Computed properties of Ca2ZnSn2 (C2/m)

The starting structure is a calculated one from the Alexandria database (agm005944598).

How was it computed?
We optimised the atoms and lattice with plane-wave r2SCAN in our DFT code, keeping the symmetry. We then ran rVV10 (VASP) on the result. For comparison we relaxed it with PBEsol (our DFT code) and the machine-learned potential SevenNet-l3i5.

Computing times, on virtual CPUs of a shared AMD EPYC server
Method | k-points | One run
r2SCAN (our DFT code) | 8×8×3 | 1.7 min on 1 CPU
r2SCAN (VASP) | 8×8×3 | not given
PBEsol (our DFT code) | 8×8×3 | 61 s on 1 CPU
rVV10 (VASP) | 8×8×3 | not given
r2SCAN+SOC (our DFT code) | 8×8×3 | 2.9 min on 4 CPUs
HSE06 (our DFT code) | 8×8×3 | 2.4 min on 8 CPUs
SevenNet-l3i5 | n/a | under 1 s on 1 CPU
One run is the wall time to compute the 10-atom cell from scratch, at fixed geometry with those k-points, plus any analysis of its bands, orbitals and charges, which differs between methods.

The density of states is a broadened average over interpolated bands, and can be 20% or more from the value at the Fermi level itself.

Where are the atoms?
{"space_group": "C2/m (No. 12)", "abc_angstrom": [11.252, 4.779, 11.159], "angles": [90, 118.18, 90], "sites": [["Ca", "4i", 0.0124, 0, 0.3331], ["Ca", "4i", 0.1798, 0, 0.1027], ["Zn", "4i", 0.2821, 0, 0.6499], ["Sn", "4i", 0.3535, 0, 0.4364], ["Sn", "4i", 0.4773, 0, 0.1203]]}

What does the calculation predict?
Property | r2SCAN | PBEsol | SevenNet-l3i5 | rVV10
Formation energy (eV/atom) | −0.621 | −0.590 | −0.559 | n/a
Volume per atom (Å³) | 26.45 | 25.64 | 26.91 | n/a
Bulk modulus (GPa) | n/a | n/a | 40 | n/a
Density of states at E_F (states/eV per atom) | 0.23 | 0.33 | n/a | 0.31
Highest phonon at Γ (cm⁻¹) | n/a | 192 | 148 | n/a

It has no band gap in r2SCAN, and the states at the Fermi level are mainly Sn p and Ca d. It has none in HSE06 either.

What is known of its stability?
At 0 K, PBEsol finds no imaginary vibration at the zone centre.